Relaxed structures: LaFe2

One point defect at a time was put into LaFe2: Fe vacancy; La-on-Fe antisite. The perfect cell has 24 atoms. Its lattice was held, and the atoms relaxed.

LaFe2 (Fd-3m), spin-polarized, relaxed in r2SCAN:
{"group": "Fd-3m", "origin": 2, "cell": {"a": 7.556}, "sites": [["Fe", "16d", 0, 0, 0.5], ["La", "8a", 0.125, 0.125, 0.125]]}

A neutral Fe vacancy in LaFe2 (Fd-3m), 24-atom cell, spin-polarized, relaxed in r2SCAN:
{"group": "R-3m", "cell": {"a": 10.686, "c": 13.087}, "sites": [["Fe", "9e", 0, 0.5, 0], ["Fe", "18g", 0, 0.2464, 0.5], ["Fe", "18h", 0.0917, 0.1834, 0.1808], ["La", "6c", 0, 0, 0.3697], ["La", "18h", 0.0198, 0.5099, 0.6234]]}

A neutral Fe vacancy in LaFe2 (Fd-3m), 24-atom cell, spin-polarized, relaxed in PBEsol:
{"group": "R-3m", "cell": {"a": 10.303, "c": 12.618}, "sites": [["Fe", "9e", 0, 0.5, 0], ["Fe", "18g", 0, 0.2503, 0.5], ["Fe", "18h", 0.0846, 0.1692, 0.179], ["La", "6c", 0, 0, 0.3764], ["La", "18h", 0.0133, 0.5067, 0.6242]]}

A neutral La-on-Fe antisite in LaFe2 (Fd-3m), 24-atom cell, spin-polarized, relaxed in r2SCAN:
{"group": "R-3m", "cell": {"a": 10.686, "c": 13.087}, "sites": [["Fe", "9e", 0, 0.5, 0], ["Fe", "18g", 0, 0.2446, 0.5], ["Fe", "18h", 0.0953, 0.1907, 0.1732], ["La", "3a", 0, 0, 0], ["La", "6c", 0, 0, 0.3735], ["La", "18h", 0.0112, 0.5056, 0.3785]]}

A neutral La-on-Fe antisite in LaFe2 (Fd-3m), 24-atom cell, spin-polarized, relaxed in PBEsol:
{"group": "R-3m", "cell": {"a": 10.303, "c": 12.618}, "sites": [["Fe", "9e", 0, 0.5, 0], ["Fe", "18g", 0, 0.2474, 0.5], ["Fe", "18h", 0.0909, 0.1819, 0.1722], ["La", "3a", 0, 0, 0], ["La", "6c", 0, 0, 0.3781], ["La", "18h", 0.0142, 0.5071, 0.3779]]}
